Tetragonal CaSn2Pb from first principles

CaSn2Pb was modelled from LaPb3 (Pm-3m) by replacing 66.7% of the Pb by Sn in an ordered pattern, then replacing La by Ca.

How was it computed?
VASP relaxed the cell in PBE, with PBE PAW potentials (Ca_sv, Sn_d, Pb_d), a 500 eV cutoff, Gaussian smearing of 0.1 eV. A copy was also relaxed with the machine-learned potential PET-OMat-S.

Computing times, on virtual CPUs of a shared server
Method | k-points | One run
PBE (VASP) | 8×8×8 | 71 s on 1 CPU
PET-OMat-S | n/a | under 1 s on 1 CPU
One run is the wall time to compute the 4-atom cell from scratch, at fixed geometry with those k-points, plus any analysis of its bands, orbitals and charges, which differs between methods.

The density of states is a broadened average over interpolated bands, and can be 20% or more from the value at the Fermi level itself. The orbitals' densities at the program's own Fermi level add up to more than the PBE density of states. Two such values in three are over 10% too low, and some by half. In a related crystal, the mean Fermi velocity still moved on a denser k-mesh. The Fermi velocity is from interpolated bands, which at times puts it 10 to 20% too low.

Where are the atoms?
The crystal is tetragonal (P4/mmm). Its primitive cell in POSCAR format:
CaSn2Pb
1.0
4.843 0 0
0 4.8466 0
0 0 4.843
Ca Sn Pb
1 2 1
Direct
0 0 0
0 0.5 0.5
0.5 0.5 0
0.5 0 0.5

What does the calculation predict?
Property | PBE | PET-OMat-S
Formation energy (eV/atom) | −0.363 | −0.360
Volume per atom (Å³) | 28.42 | 28.28
Bulk modulus (GPa) | n/a | 42
Density of states at E_F (states/eV per atom) | 0.36 | n/a
Mean Fermi velocity (10⁵ m/s) | 5.6 | n/a

It has no band gap in PBE.

What is known of its stability?
At 0 K, PET-OMat-S finds no imaginary vibration in a supercell of 32 atoms.